Relaxed structures: Na2Zn2AsSb

One point defect at a time was put into Na2Zn2AsSb: Zn-on-Na antisite (9-fold site); Sb-on-As antisite; Na interstitial. The perfect cell has 24 atoms. Its lattice was held, and the atoms relaxed.

A neutral Zn-on-Na antisite (9-fold site) in Na2Zn2AsSb (P4mm), 24-atom cell, relaxed in PBEsol (VASP):
{"group": "I4mm", "cell": {"a": 8.515, "c": 14.501}, "sites": [["As", "8c", 0.2488, 0.2488, 0.3903], ["Na", "2a", 0, 0, 0.8304], ["Na", "4b", 0, 0.5, 0.3296], ["Na", "8c", 0.2487, 0.2487, 0.1818], ["Sb", "2a", 0, 0, 0.1195], ["Sb", "2a", 0, 0, 0.6118], ["Sb", "4b", 0, 0.5, 0.1077], ["Zn", "2a", 0, 0, 0.3279], ["Zn", "8d", 0, 0.245, 0.492], ["Zn", "8d", 0, 0.2457, 0.9948]]}

A neutral Sb-on-As antisite in Na2Zn2AsSb (P4mm), 24-atom cell, relaxed in PBEsol (VASP):
{"group": "I4mm", "cell": {"a": 8.515, "c": 14.501}, "sites": [["As", "2a", 0, 0, 0.1436], ["As", "4b", 0, 0.5, 0.1414], ["Na", "2a", 0, 0, 0.4188], ["Na", "2a", 0, 0, 0.928], ["Na", "4b", 0, 0.5, 0.4315], ["Na", "8c", 0.2437, 0.2437, 0.0799], ["Sb", "2a", 0, 0, 0.6309], ["Sb", "8c", 0.249, 0.249, 0.8618], ["Zn", "8d", 0, 0.2519, 0.2461], ["Zn", "8d", 0, 0.2561, 0.7453]]}

A neutral Na interstitial in Na2Zn2AsSb (P4mm), 24-atom cell, relaxed in PBEsol (VASP):
25
Lattice="0 8.515 0 -8.515 0 0 4.2575 4.2575 7.2505" pbc="T T T"
Zn -4.257 2.129 0.013
Zn 0 2.129 0.04
Sb -4.257 4.384 1.536
Sb -4.257 8.389 1.536
Sb 0 4.3 1.666
Sb 0 8.472 1.666
Na -6.094 2.129 2.372
Na -2.421 2.129 2.372
Na -6.363 6.386 2.65
Na -2.151 6.386 2.65
Na 0 10.644 3.794
Na -4.257 4.31 4.769
Na -4.257 8.462 4.769
Na 0 4.667 4.915
Na 0 8.105 4.915
As -2.201 10.644 5.604
As 2.201 10.644 5.604
As -2.19 6.386 5.772
As 2.19 6.386 5.772
Zn 0 10.644 6.97
Zn -2.156 4.207 7.164
Zn 2.156 4.207 7.164
Zn -2.156 8.565 7.164
Zn 2.156 8.565 7.164
Zn -4.257 10.644 7.164
